Relaxed structures from a DFT study of interstitial Al in GeSe2 (I-42d)

They can include metastable forms and reference structures, such as a clean host or a free molecule. Learned potentials proposed many of the starting structures, and made any amorphous part.

A periodic cell (1 Al, 16 Ge and 32 Se atoms, charge -3), relaxed in HSE06:
49
Lattice="-11.5864 0 0 0 -11.5864 0 -5.7932 -5.7932 9.6418" pbc="T T T"
Al -11.186 -2.796 0.073
Ge -5.804 -11.562 0.161
Ge -11.188 -5.932 0.538
Se -1.625 -7.521 0.979
Se -4.572 -4.464 1.033
Se -9.333 -3.794 1.009
Se -7.396 -1.572 1.024
Se -10.203 -10.021 1.185
Se -1.112 -1.387 1.217
Se -4.386 -9.976 1.251
Se -7.404 -7.178 1.457
Ge -5.964 -2.997 2.318
Ge -11.803 -8.701 2.364
Ge -5.89 -8.66 2.504
Se -13.101 -4.324 3.079
Se -4.414 -13.116 3.34
Ge -10.517 -4.126 3.251
Se -13.087 -10.208 3.65
Se -10.268 -7.307 3.555
Se -7.305 -10.14 3.67
Se -4.413 -7.257 3.714
Se -10.242 -13.27 3.797
Se -7.217 -4.197 3.916
Ge -2.812 -2.945 4.428
Ge -8.917 -8.804 4.831
Ge -2.944 -8.757 4.802
Ge -8.598 -14.17 5.139
Se -13.121 -13.019 5.691
Se -4.175 -4.324 5.827
Se -7.456 -7.285 5.944
Se -10.329 -10.191 5.984
Se -4.378 -10.135 6.035
Se -13.048 -7.373 6.075
Se -10.084 -4.179 6.225
Se -7.389 -12.746 6.469
Ge -14.59 -11.779 7.12
Ge -14.347 -5.71 7.1
Ge -8.759 -5.815 7.269
Ge -9.062 -11.454 7.804
Se -16.306 -6.86 8.032
Se -13.025 -10.355 8.174
Se -10.672 -13.337 8.268
Se -13.01 -15.935 8.448
Se -7.455 -15.785 8.386
Se -15.805 -13.183 8.475
Se -10.163 -7.191 8.539
Se -6.576 -10.243 8.626
Ge -5.939 -17.08 9.603
Ge -11.812 -11.813 9.573

A periodic cell (1 Al, 16 Ge and 32 Se atoms, charge +2, net moment 1 μB), relaxed in HSE06:
49
Lattice="-11.5864 0 0 0 -11.5864 0 -5.7932 -5.7932 9.6418" pbc="T T T"
Al -2.804 -2.874 0.02
Ge -5.806 -11.583 0.099
Ge -11.555 -5.644 0.07
Se -1.447 -7.152 1.127
Se -7.208 -1.555 1.15
Se -10.211 -10.172 1.199
Se -4.301 -4.407 1.237
Se -4.332 -10.18 1.258
Se -7.201 -7.17 1.282
Se -10.093 -4.294 1.319
Se -1.439 -1.374 1.412
Ge -11.61 -8.621 2.348
Ge -5.795 -8.703 2.421
Ge -5.768 -2.866 2.467
Ge -11.553 -2.972 2.573
Se -10.106 -7.247 3.534
Se -4.314 -13.046 3.643
Se -7.246 -10.143 3.59
Se -13.04 -10.042 3.559
Se -4.362 -7.253 3.611
Se -7.213 -4.358 3.556
Se -10.154 -13.053 3.696
Se -13.081 -4.369 3.677
Ge -8.748 -8.745 4.762
Ge -2.899 -8.659 4.809
Ge -8.633 -2.906 4.815
Ge -14.498 -14.492 4.9
Se -7.235 -7.308 5.93
Se -7.25 -13.065 6.026
Se -13.048 -13.046 6.05
Se -10.18 -10.152 5.969
Se -4.305 -10.162 5.963
Se -10.091 -4.396 5.965
Se -13.069 -7.244 6.055
Se -4.348 -4.331 6.107
Ge -8.594 -5.806 7.096
Ge -14.473 -11.562 7.215
Ge -8.756 -11.636 7.255
Ge -14.497 -5.807 7.265
Se -10.301 -13.203 8.301
Se -6.984 -9.843 8.329
Se -10.137 -7.254 8.338
Se -12.939 -15.993 8.405
Se -7.313 -15.956 8.437
Se -16.022 -12.888 8.417
Se -13.018 -10.153 8.443
Se -15.976 -7.259 8.436
Ge -11.611 -11.722 9.496
Ge -5.804 -5.765 9.568

A periodic cell (1 Al, 16 Ge and 32 Se atoms, charge +1), relaxed in HSE06:
49
Lattice="-11.5864 0 0 0 -11.5864 0 -5.7932 -5.7932 9.6418" pbc="T T T"
Ge -11.552 -5.735 0.031
Ge -5.821 -0.062 0.018
Ge -5.985 -5.974 0.2
Ge -11.392 -11.381 0.272
Se -9.74 -9.676 1.09
Se -7.608 -7.65 1.076
Se -4.445 -10.197 1.222
Se -1.346 -7.189 1.226
Se -10.184 -4.23 1.181
Se -7.206 -1.556 1.164
Se -4.283 -4.333 1.294
Se -1.563 -1.501 1.288
Ge -6.005 -8.811 2.383
Ge -11.355 -8.553 2.385
Ge -11.688 -2.982 2.498
Ge -5.718 -2.81 2.489
Se -12.901 -10.06 3.387
Se -4.436 -7.33 3.397
Se -7.189 -4.328 3.547
Se -10.186 -13.067 3.555
Se -4.359 -12.999 3.779
Se -7.244 -10.21 3.822
Se -10.128 -7.157 3.83
Se -13.032 -4.393 3.799
Ge -2.877 -8.697 4.587
Ge -8.689 -2.907 4.739
Ge -14.488 -14.486 4.927
Ge -8.687 -8.686 4.892
Se -13.123 -7.227 5.841
Se -4.247 -10.145 5.851
Se -7.335 -13.003 5.966
Se -10.031 -4.395 5.999
Se -13.025 -13.05 6.089
Se -10.217 -10.071 6.086
Se -7.159 -7.31 6.092
Se -4.358 -4.308 6.121
Ge -8.902 -11.685 7.175
Ge -14.433 -11.501 7.182
Ge -14.542 -5.885 7.189
Ge -8.459 -5.698 7.2
Se -12.903 -16.101 8.243
Se -7.263 -10.175 8.249
Se -10.118 -7.222 8.245
Se -16.044 -12.876 8.268
Se -7.206 -15.887 8.547
Se -13.027 -10.185 8.503
Se -15.929 -7.168 8.544
Se -10.137 -13.059 8.564
Al -8.705 -8.716 9.598

A periodic cell (1 Al, 16 Ge and 32 Se atoms, charge -1), relaxed in HSE06:
49
Lattice="-11.5864 0 0 0 -11.5864 0 -5.7932 -5.7932 9.6418" pbc="T T T"
Al -2.865 -5.72 0.031
Ge -11.485 -11.498 0.181
Ge -5.896 -0.13 0.21
Se -7.224 -7.452 0.898
Se -10.082 -4.136 0.97
Se -4.438 -10.166 1.239
Se -1.258 -6.993 1.178
Se -4.563 -4.583 1.199
Se -1.358 -1.449 1.23
Se -10.109 -10.233 1.557
Se -7.306 -1.359 1.589
Ge -5.812 -8.653 2.382
Ge -11.562 -2.945 2.385
Ge -11.39 -8.896 3.231
Se -9.672 -6.626 3.276
Se -7.708 -4.996 3.317
Ge -6.03 -2.725 3.253
Se -13.407 -10.275 3.45
Se -4.021 -12.91 3.491
Se -4.387 -7.215 3.587
Se -13.024 -4.375 3.571
Se -7.352 -9.836 3.728
Se -10.043 -13.357 3.751
Ge -14.363 -14.417 4.777
Ge -3.015 -8.755 4.761
Ge -8.67 -8.131 4.778
Ge -8.758 -3.494 4.791
Se -7.037 -13.726 5.598
Se -10.39 -9.505 5.593
Se -13.125 -7.326 5.949
Se -4.233 -4.247 6.013
Se -12.934 -13.02 6.056
Se -4.416 -10.106 6.1
Ge -8.595 -11.48 6.278
Se -7.218 -7.162 6.349
Se -10.21 -4.468 6.356
Ge -14.479 -11.594 7.109
Ge -14.47 -5.805 7.179
Ge -8.707 -5.808 7.574
Se -9.952 -12.851 8.13
Se -15.927 -13.014 8.321
Se -13.066 -10.17 8.349
Se -7.253 -10.17 8.251
Se -12.984 -16.088 8.449
Se -15.973 -7.127 8.401
Se -7.281 -15.9 8.74
Se -10.11 -7.314 8.75
Ge -11.653 -11.698 9.425
Ge -17.245 -11.465 9.487

A periodic cell (1 Al, 16 Ge and 32 Se atoms, charge +3), relaxed in DD-RSH-CAM:
49
Lattice="-11.5864 0 0 0 -11.5864 0 -5.7932 -5.7932 9.6418" pbc="T T T"
Ge -5.818 -11.58 0.082
Ge -11.549 -5.794 0.092
Se -10.222 -10.214 1.239
Se -4.337 -10.161 1.208
Se -7.165 -7.174 1.225
Se -1.449 -7.215 1.21
Se -10.155 -4.272 1.196
Se -7.208 -1.52 1.185
Se -4.334 -4.375 1.326
Se -1.455 -1.433 1.328
Ge -11.602 -8.677 2.412
Ge -5.777 -8.698 2.402
Ge -11.583 -2.995 2.541
Ge -5.784 -2.8 2.534
Se -10.167 -13.057 3.634
Se -13.021 -10.102 3.625
Se -7.254 -10.134 3.55
Se -4.348 -7.273 3.61
Se -10.122 -7.241 3.554
Se -7.204 -4.313 3.634
Se -4.278 -13.003 3.662
Se -13.086 -4.38 3.671
Ge -8.686 -8.687 4.73
Ge -2.905 -8.693 4.818
Ge -8.687 -2.893 4.815
Ge -14.478 -14.483 4.901
Se -7.268 -13.009 6.008
Se -4.316 -10.162 6.011
Se -10.161 -10.077 5.971
Se -7.208 -7.303 5.972
Se -13.083 -7.247 6.034
Se -10.106 -4.379 5.991
Se -13.036 -13.05 6.084
Se -4.338 -4.329 6.081
Ge -8.782 -11.584 7.103
Ge -8.591 -5.793 7.098
Ge -14.472 -11.571 7.231
Ge -14.498 -5.806 7.239
Se -7.211 -10.131 8.311
Se -10.16 -7.247 8.307
Se -12.958 -16.001 8.395
Se -7.314 -15.95 8.444
Se -15.991 -12.962 8.411
Se -13.009 -10.127 8.421
Se -15.953 -7.244 8.439
Se -10.058 -13.01 8.451
Ge -11.589 -11.612 9.543
Al -8.688 -8.695 9.637
Ge -5.799 -5.762 9.551

A periodic cell (1 Al, 16 Ge and 32 Se atoms, charge +2, net moment 1 μB), relaxed in DD-RSH-CAM:
49
Lattice="-11.5864 0 0 0 -11.5864 0 -5.7932 -5.7932 9.6418" pbc="T T T"
Al -2.952 -2.977 0.036
Ge -5.806 -11.625 0.078
Ge -11.44 -11.43 0.106
Ge -11.569 -5.772 0.062
Se -9.963 -9.8 1.077
Se -4.352 -10.194 1.227
Se -7.253 -7.285 1.188
Se -1.42 -7.175 1.243
Se -10.197 -4.263 1.19
Se -7.229 -1.533 1.189
Se -4.402 -4.449 1.333
Se -1.586 -1.538 1.328
Ge -5.802 -8.725 2.399
Ge -11.48 -8.599 2.385
Ge -11.688 -3.007 2.505
Ge -5.819 -2.835 2.535
Se -12.945 -10.092 3.491
Se -4.326 -7.292 3.543
Se -10.223 -13.092 3.594
Se -7.235 -10.129 3.631
Se -7.247 -4.332 3.634
Se -4.354 -13.045 3.718
Se -10.125 -7.171 3.688
Se -13.063 -4.419 3.764
Ge -14.42 -8.7 4.718
Ge -8.676 -8.66 4.782
Ge -8.74 -2.909 4.8
Ge -14.496 -14.511 4.907
Se -4.275 -10.118 5.929
Se -7.322 -13.002 5.965
Se -10.178 -10.082 5.969
Se -13.044 -7.258 5.956
Se -7.185 -7.311 6.037
Se -10.08 -4.408 6.044
Se -13.066 -13.033 6.058
Se -4.326 -4.344 6.116
Ge -8.831 -11.615 7.106
Ge -14.494 -11.545 7.19
Ge -14.473 -5.856 7.219
Ge -8.506 -5.752 7.187
Se -16.039 -12.923 8.333
Se -7.262 -10.156 8.288
Se -10.141 -7.253 8.308
Se -12.91 -16.053 8.355
Se -13.043 -10.146 8.44
Se -7.208 -15.899 8.454
Se -10.101 -13.043 8.461
Se -15.896 -7.186 8.501
Ge -11.666 -11.675 9.56

A periodic cell (1 Al, 16 Ge and 32 Se atoms, charge +1), relaxed in DD-RSH-CAM:
49
Lattice="-11.5864 0 0 0 -11.5864 0 -5.7932 -5.7932 9.6418" pbc="T T T"
Ge -5.808 -11.561 0.003
Ge -11.659 -11.36 0.529
Se -4.591 -4.238 0.904
Se -10.09 -9.49 1.041
Se -7.287 -7.276 1.139
Se -1.36 -6.967 1.11
Se -9.957 -4.472 1.2
Se -1.58 -2.253 1.161
Se -7.249 -1.462 1.175
Se -4.413 -10.133 1.256
Al -2.256 -4.577 1.375
Ge -5.83 -8.653 2.409
Ge -11.487 -8.457 2.541
Ge -11.455 -3.115 2.451
Ge -5.851 -2.825 2.459
Se -13.034 -9.984 3.444
Se -4.349 -7.178 3.526
Se -10.136 -13.13 3.577
Se -4.25 -13.135 3.579
Se -7.196 -4.365 3.604
Se -7.291 -9.999 3.672
Se -12.962 -4.568 3.767
Se -10.216 -7.06 3.935
Ge -2.914 -8.624 4.737
Ge -8.649 -2.931 4.812
Ge -8.679 -8.561 4.936
Ge -14.488 -3.015 4.854
Se -13.014 -13.044 5.838
Se -4.338 -10.175 5.804
Se -7.234 -12.979 5.891
Se -10.115 -10.098 6.055
Se -13.165 -7.303 6.122
Se -4.344 -4.356 6.105
Se -10.038 -4.32 6.084
Se -7.221 -7.217 6.19
Ge -14.463 -11.58 6.991
Ge -8.726 -11.662 7.126
Ge -14.58 -5.844 7.389
Ge -8.571 -5.665 7.387
Se -15.891 -13.033 8.182
Se -13.016 -10.226 8.271
Se -13.016 -15.957 8.389
Se -10.068 -13.131 8.411
Se -7.301 -10.226 8.428
Se -7.133 -15.81 8.486
Se -10.08 -7.138 8.477
Se -15.999 -7.029 8.762
Ge -11.682 -11.775 9.442
Ge -17.151 -11.55 9.463

A periodic cell (1 Al, 16 Ge and 32 Se atoms, net moment 1 μB), relaxed in DD-RSH-CAM:
49
Lattice="-11.5864 0 0 0 -11.5864 0 -5.7932 -5.7932 9.6418" pbc="T T T"
Ge -11.76 -11.315 0.574
Se -4.557 -4.19 0.807
Se -10.103 -9.496 1.035
Se -1.294 -6.943 1.075
Se -7.243 -1.456 1.105
Se -4.408 -10.147 1.236
Se -7.255 -7.24 1.162
Se -9.834 -4.483 1.177
Se -1.399 -2.33 1.349
Al -2.228 -4.559 1.444
Ge -5.829 -8.677 2.404
Ge -5.844 -2.831 2.382
Ge -11.489 -8.431 2.521
Ge -11.306 -3.257 2.74
Se -9.935 -12.958 3.467
Se -13.024 -9.958 3.456
Se -4.352 -7.199 3.519
Se -4.278 -13.175 3.567
Se -7.338 -10.004 3.633
Se -7.189 -4.308 3.591
Se -13.388 -4.862 3.816
Se -10.229 -7.057 3.948
Ge -8.588 -14.358 4.766
Ge -2.925 -8.63 4.763
Ge -8.682 -8.555 4.931
Ge -3.027 -3.133 4.858
Se -13.048 -13.17 5.763
Se -4.333 -10.236 5.772
Se -10.022 -4.236 5.936
Se -7.132 -12.959 5.977
Se -10.084 -10.09 6.089
Se -7.222 -7.169 6.136
Se -13.24 -7.375 6.267
Se -4.491 -4.315 6.256
Ge -14.439 -11.661 6.932
Ge -8.651 -11.626 7.151
Ge -8.606 -5.6 7.285
Ge -14.678 -5.836 7.432
Se -15.889 -13.044 8.161
Se -12.982 -10.294 8.192
Se -13.068 -15.955 8.387
Se -10.016 -13.118 8.399
Se -10.114 -7.084 8.357
Se -7.227 -15.779 8.482
Se -7.269 -10.183 8.484
Se -16.077 -6.994 8.847
Ge -11.64 -11.783 9.431
Ge -17.054 -11.49 9.474
Ge -11.605 -17.338 9.596

A periodic cell (1 Al, 16 Ge and 32 Se atoms, charge -1), relaxed in DD-RSH-CAM:
49
Lattice="-11.5864 0 0 0 -11.5864 0 -5.7932 -5.7932 9.6418" pbc="T T T"
Ge -5.816 -5.819 0.047
Ge -5.828 -11.561 0.062
Ge -11.299 -6.06 0.636
Se -9.693 -3.77 0.673
Se -1.694 -7.739 1.073
Se -1.413 -1.353 1.093
Se -10.27 -10.17 1.233
Se -4.38 -10.055 1.192
Se -7.287 -1.45 1.18
Se -7.244 -7.253 1.261
Se -4.444 -4.356 1.272
Ge -11.809 -8.826 2.445
Ge -5.849 -2.849 2.442
Ge -5.827 -8.699 2.474
Ge -10.579 -4.106 3.07
Se -13.109 -4.326 3.152
Se -10.258 -13.257 3.647
Se -4.328 -13.035 3.572
Se -7.342 -10.136 3.582
Se -10.311 -7.34 3.567
Se -4.378 -7.353 3.755
Se -7.261 -4.193 3.773
Se -12.984 -10.279 3.882
Ge -14.325 -2.933 4.572
Ge -8.827 -8.721 4.767
Ge -14.526 -8.831 4.908
Ge -8.661 -14.247 4.971
Se -13.031 -13.072 5.911
Se -7.441 -7.202 5.91
Se -4.205 -4.315 5.853
Se -10.154 -10.128 6.135
Se -13.089 -7.387 6.144
Se -10.171 -4.128 6.136
Se -7.205 -12.85 6.172
Se -4.351 -10.208 6.174
Ge -14.435 -5.752 7.12
Ge -8.834 -5.758 7.18
Ge -14.521 -11.795 7.278
Ge -8.678 -11.458 7.375
Se -4.932 -6.793 7.949
Se -7.573 -15.738 8.343
Se -12.931 -10.32 8.261
Se -10.25 -7.18 8.407
Se -13.149 -15.97 8.516
Se -6.798 -10.477 8.521
Se -15.817 -13.194 8.584
Se -10.035 -12.972 8.56
Al -5.772 -8.521 9.536
Ge -6.089 -17.044 9.585

A periodic cell (1 Al, 16 Ge and 32 Se atoms, charge -2, net moment 1 μB), relaxed in DD-RSH-CAM:
49
Lattice="-11.5864 0 0 0 -11.5864 0 -5.7932 -5.7932 9.6418" pbc="T T T"
Ge -5.852 -11.602 0.096
Al -11.263 -2.802 0.104
Ge -11.179 -5.922 0.164
Se -1.511 -7.354 1.017
Se -9.573 -4.067 1.044
Se -10.148 -9.989 1.13
Se -4.554 -4.441 1.056
Se -7.346 -1.493 1.178
Se -1.121 -1.349 1.233
Se -4.497 -10.115 1.324
Se -7.432 -7.175 1.485
Ge -11.712 -8.669 2.331
Ge -5.909 -2.984 2.374
Ge -5.945 -8.678 2.525
Se -13.179 -4.329 3.063
Se -4.383 -13.121 3.437
Ge -10.64 -4.175 3.385
Se -13.087 -10.16 3.524
Se -10.261 -7.3 3.607
Se -4.401 -7.269 3.644
Se -10.217 -13.316 3.708
Se -7.318 -10.126 3.765
Se -7.218 -4.206 3.901
Ge -2.783 -2.947 4.49
Ge -2.906 -8.729 4.741
Ge -8.923 -8.791 4.901
Ge -8.601 -14.191 5.113
Se -13.003 -13.031 5.676
Se -4.308 -10.176 5.921
Se -4.166 -4.325 5.865
Se -10.346 -10.179 6.04
Se -13.022 -7.37 6.046
Se -7.476 -7.249 6.005
Se -10.1 -4.124 6.291
Se -7.415 -12.753 6.439
Ge -14.477 -11.745 7.03
Ge -14.348 -5.748 7.092
Ge -8.775 -5.772 7.307
Ge -9.072 -11.5 7.827
Se -16.259 -6.906 8.083
Se -15.785 -13.192 8.275
Se -13.065 -10.322 8.268
Se -13.029 -15.951 8.447
Se -7.423 -15.774 8.409
Se -10.694 -13.344 8.363
Se -6.591 -10.138 8.445
Se -10.165 -7.208 8.549
Ge -5.902 -17.08 9.597
Ge -11.821 -11.789 9.635

A periodic cell (1 Al, 16 Ge and 32 Se atoms, charge -3), relaxed in DD-RSH-CAM:
49
Lattice="-11.5864 0 0 0 -11.5864 0 -5.7932 -5.7932 9.6418" pbc="T T T"
Al -11.18 -2.795 0.068
Ge -5.804 -11.562 0.152
Ge -11.189 -5.93 0.544
Se -1.62 -7.523 0.983
Se -4.566 -4.463 1.036
Se -9.334 -3.788 1.009
Se -7.388 -1.552 1.034
Se -10.205 -10.023 1.183
Se -1.108 -1.388 1.208
Se -4.396 -9.984 1.251
Se -7.406 -7.18 1.455
Ge -5.963 -2.996 2.312
Ge -11.8 -8.703 2.364
Ge -5.896 -8.661 2.501
Se -13.1 -4.323 3.088
Ge -10.514 -4.13 3.242
Se -4.411 -13.125 3.339
Se -10.269 -7.311 3.558
Se -13.088 -10.204 3.651
Se -7.305 -10.135 3.676
Se -4.413 -7.266 3.708
Se -10.24 -13.275 3.799
Se -7.217 -4.186 3.914
Ge -2.808 -2.944 4.434
Ge -8.921 -8.804 4.834
Ge -2.947 -8.76 4.804
Ge -8.601 -14.172 5.143
Se -13.118 -13.018 5.695
Se -4.173 -4.324 5.828
Se -7.459 -7.287 5.947
Se -10.327 -10.202 5.977
Se -4.385 -10.139 6.028
Se -13.048 -7.374 6.07
Se -10.083 -4.181 6.226
Se -7.393 -12.749 6.472
Ge -14.593 -11.777 7.113
Ge -14.349 -5.716 7.093
Ge -8.757 -5.813 7.268
Ge -9.063 -11.454 7.803
Se -16.302 -6.854 8.032
Se -13.03 -10.362 8.175
Se -10.677 -13.328 8.272
Se -13.016 -15.944 8.447
Se -7.453 -15.785 8.385
Se -15.804 -13.175 8.476
Se -10.161 -7.187 8.54
Se -6.573 -10.242 8.633
Ge -5.939 -17.08 9.601
Ge -11.812 -11.807 9.58

A periodic cell (1 Al, 16 Ge and 32 Se atoms, charge +2, net moment 1 μB), relaxed in DD-RSH-CAM:
49
Lattice="-11.5864 0 0 0 -11.5864 0 -5.7932 -5.7932 9.6418" pbc="T T T"
Al -2.802 -2.876 0.02
Ge -5.805 -11.588 0.093
Ge -11.552 -5.639 0.066
Se -1.442 -7.144 1.125
Se -7.2 -1.556 1.15
Se -10.225 -10.171 1.201
Se -4.304 -4.4 1.229
Se -4.345 -10.18 1.258
Se -7.19 -7.164 1.282
Se -10.1 -4.292 1.326
Se -1.437 -1.379 1.407
Ge -5.798 -8.7 2.427
Ge -11.612 -8.615 2.351
Ge -5.769 -2.871 2.469
Ge -11.553 -2.966 2.578
Se -10.104 -7.251 3.538
Se -4.314 -13.049 3.638
Se -7.243 -10.15 3.588
Se -13.038 -10.045 3.555
Se -4.36 -7.253 3.61
Se -7.212 -4.361 3.561
Se -10.156 -13.051 3.703
Se -13.083 -4.366 3.67
Ge -8.744 -8.75 4.757
Ge -2.896 -8.66 4.8
Ge -8.631 -2.904 4.812
Ge -14.498 -14.492 4.895
Se -7.243 -7.313 5.936
Se -7.262 -13.061 6.032
Se -10.17 -10.157 5.969
Se -4.298 -10.159 5.957
Se -10.082 -4.398 5.959
Se -13.06 -13.045 6.053
Se -13.08 -7.245 6.056
Se -4.34 -4.329 6.107
Ge -8.592 -5.805 7.098
Ge -14.477 -11.558 7.218
Ge -8.761 -11.637 7.265
Ge -14.497 -5.806 7.27
Se -10.312 -13.207 8.292
Se -6.982 -9.836 8.337
Se -10.126 -7.253 8.342
Se -12.936 -15.995 8.404
Se -7.31 -15.96 8.441
Se -16.021 -12.887 8.416
Se -13.017 -10.155 8.443
Se -15.976 -7.261 8.434
Ge -11.606 -11.72 9.491
Ge -5.805 -5.771 9.568

A periodic cell (1 Al, 16 Ge and 32 Se atoms, charge +1), relaxed in DD-RSH-CAM:
49
Lattice="-11.5864 0 0 0 -11.5864 0 -5.7932 -5.7932 9.6418" pbc="T T T"
Ge -11.555 -5.729 0.029
Ge -5.821 -0.066 0.016
Ge -5.985 -5.977 0.195
Ge -11.392 -11.377 0.268
Se -9.752 -9.672 1.085
Se -7.596 -7.653 1.075
Se -4.451 -10.2 1.219
Se -1.339 -7.189 1.223
Se -10.19 -4.228 1.181
Se -7.2 -1.562 1.163
Se -4.295 -4.332 1.282
Se -1.551 -1.501 1.282
Ge -5.998 -8.81 2.384
Ge -11.361 -8.556 2.388
Ge -11.69 -2.981 2.5
Ge -5.716 -2.812 2.491
Se -12.906 -10.062 3.389
Se -4.433 -7.329 3.398
Se -7.19 -4.324 3.547
Se -10.186 -13.069 3.553
Se -4.357 -12.998 3.774
Se -7.244 -10.204 3.818
Se -10.127 -7.159 3.824
Se -13.034 -4.394 3.793
Ge -2.877 -8.696 4.586
Ge -8.691 -2.906 4.738
Ge -14.487 -14.485 4.916
Ge -8.687 -8.685 4.888
Se -13.128 -7.23 5.845
Se -4.241 -10.144 5.852
Se -7.342 -13.002 5.968
Se -10.024 -4.397 6
Se -13.039 -13.05 6.091
Se -10.208 -10.07 6.088
Se -7.167 -7.314 6.096
Se -4.341 -4.31 6.12
Ge -8.902 -11.684 7.179
Ge -14.438 -11.5 7.189
Ge -14.536 -5.886 7.196
Ge -8.46 -5.701 7.205
Se -12.901 -16.099 8.248
Se -16.047 -12.874 8.273
Se -7.272 -10.173 8.255
Se -10.11 -7.224 8.255
Se -7.203 -15.888 8.544
Se -13.026 -10.187 8.505
Se -15.93 -7.163 8.548
Se -10.14 -13.06 8.564
Al -8.703 -8.715 9.608

A periodic cell (1 Al, 16 Ge and 32 Se atoms, charge -1), relaxed in DD-RSH-CAM:
49
Lattice="-11.5864 0 0 0 -11.5864 0 -5.7932 -5.7932 9.6418" pbc="T T T"
Al -2.865 -5.719 0.036
Ge -5.895 -11.71 0.218
Ge -11.49 -11.503 0.189
Se -7.228 -7.451 0.906
Se -10.074 -4.138 0.975
Se -4.432 -10.168 1.245
Se -1.258 -6.986 1.178
Se -4.558 -4.589 1.201
Se -1.362 -1.448 1.238
Se -10.114 -10.225 1.554
Se -7.301 -1.365 1.589
Ge -5.817 -8.659 2.381
Ge -11.559 -2.946 2.381
Ge -11.385 -8.889 3.227
Se -9.684 -6.633 3.279
Se -7.693 -4.989 3.319
Ge -6.035 -2.734 3.253
Se -4.029 -12.912 3.495
Se -13.403 -10.273 3.454
Se -4.392 -7.215 3.579
Se -13.023 -4.379 3.56
Se -7.349 -9.834 3.735
Se -10.046 -13.366 3.754
Ge -14.353 -14.416 4.765
Ge -3.022 -8.753 4.756
Ge -8.675 -8.13 4.77
Ge -8.752 -3.498 4.786
Se -7.032 -13.729 5.598
Se -10.393 -9.5 5.593
Se -13.126 -7.323 5.934
Se -4.216 -4.246 6.003
Se -12.939 -13.018 6.053
Se -4.412 -10.109 6.096
Ge -8.593 -11.473 6.273
Se -7.23 -7.166 6.347
Se -10.204 -4.468 6.351
Ge -14.48 -11.594 7.11
Ge -14.468 -5.809 7.175
Ge -8.709 -5.809 7.575
Se -9.957 -12.832 8.131
Se -15.931 -13.01 8.318
Se -13.067 -10.175 8.347
Se -7.251 -10.178 8.259
Se -12.983 -16.093 8.447
Se -15.978 -7.119 8.402
Se -7.283 -15.908 8.745
Se -10.112 -7.305 8.757
Ge -11.657 -11.697 9.434
Ge -17.241 -11.464 9.493

A periodic cell (16 Ge and 32 Se atoms), relaxed in HSE06:
48
Lattice="-11.5864 0 0 0 -11.5864 0 -5.7932 -5.7932 9.6418" pbc="T T T"
Ge -11.56 -11.562 0.011
Ge -5.777 -11.585 0.011
Se -10.129 -10.113 1.207
Se -4.355 -10.135 1.214
Se -7.206 -7.238 1.194
Se -1.406 -7.216 1.189
Se -10.152 -4.315 1.204
Se -4.372 -4.345 1.223
Se -7.205 -1.445 1.211
Se -1.401 -1.412 1.22
Ge -11.561 -8.655 2.394
Ge -5.777 -8.674 2.406
Ge -11.576 -2.873 2.42
Ge -5.789 -2.892 2.428
Se -4.336 -13.05 3.621
Se -10.12 -13.046 3.63
Se -13.003 -10.073 3.611
Se -7.219 -10.085 3.628
Se -10.112 -7.242 3.609
Se -4.323 -7.246 3.6
Se -13.013 -4.299 3.62
Se -7.228 -4.316 3.641
Ge -14.471 -14.471 4.825
Ge -8.678 -14.472 4.838
Ge -14.464 -8.665 4.815
Ge -8.675 -8.664 4.828
Se -13.053 -13.024 6.033
Se -7.258 -13.022 6.043
Se -10.104 -10.121 6.019
Se -4.304 -10.122 6.005
Se -13.036 -7.227 6.026
Se -7.25 -7.229 6.044
Se -10.106 -4.333 6.039
Se -4.301 -4.332 6.037
Ge -14.47 -11.558 7.226
Ge -8.68 -11.558 7.234
Ge -14.461 -5.782 7.234
Ge -8.674 -5.778 7.243
Se -13.008 -15.95 8.438
Se -7.216 -15.945 8.437
Se -15.917 -12.978 8.433
Se -10.123 -12.985 8.438
Se -13.018 -10.136 8.43
Se -7.231 -10.126 8.431
Se -15.906 -7.196 8.451
Se -10.103 -7.208 8.462
Ge -11.584 -11.57 9.638
Ge -17.367 -11.548 9.634

A periodic cell (1 Al, 16 Ge and 32 Se atoms, charge +2, net moment 1 μB), relaxed in HSE06:
49
Lattice="-11.5864 0 0 0 -11.5864 0 -5.7932 -5.7932 9.6418" pbc="T T T"
Ge -5.866 -11.527 0.102
Se -1.405 -7.281 1.147
Se -4.347 -10.13 1.206
Se -10.093 -4.36 1.19
Se -7.24 -1.496 1.194
Se -10.26 -10.262 1.274
Se -7.136 -7.147 1.304
Se -1.456 -1.459 1.337
Se -4.35 -4.337 1.368
Ge -11.661 -8.707 2.421
Ge -5.757 -8.684 2.462
Ge -11.532 -3.083 2.469
Ge -5.814 -2.77 2.554
Se -10.143 -7.254 3.502
Se -10.193 -13.068 3.599
Se -7.247 -10.123 3.584
Se -13.088 -4.416 3.617
Se -4.274 -12.99 3.662
Se -13.044 -10.151 3.683
Se -4.33 -7.298 3.709
Se -7.206 -4.268 3.702
Ge -8.727 -8.675 4.72
Ge -8.706 -14.417 4.844
Ge -14.445 -14.5 4.854
Ge -14.503 -8.762 4.904
Se -10.232 -10.095 5.865
Se -7.258 -7.227 5.907
Se -12.961 -13.056 5.963
Se -10.137 -4.32 6.008
Se -4.322 -4.344 6.031
Se -7.309 -12.935 6.059
Se -4.299 -10.24 6.139
Se -13.092 -7.28 6.085
Ge -8.821 -11.464 7.136
Ge -8.629 -5.756 7.097
Ge -14.518 -5.811 7.246
Ge -14.391 -11.693 7.265
Se -7.365 -9.95 8.273
Se -10.239 -7.173 8.307
Se -13.016 -15.967 8.41
Se -7.326 -15.933 8.447
Se -12.965 -10.154 8.403
Se -15.985 -7.252 8.431
Se -10.048 -12.97 8.467
Se -15.608 -13.203 8.563
Ge -17.24 -11.711 9.536
Ge -11.57 -11.6 9.589
Al -8.777 -8.633 9.621
Ge -5.839 -5.783 9.559
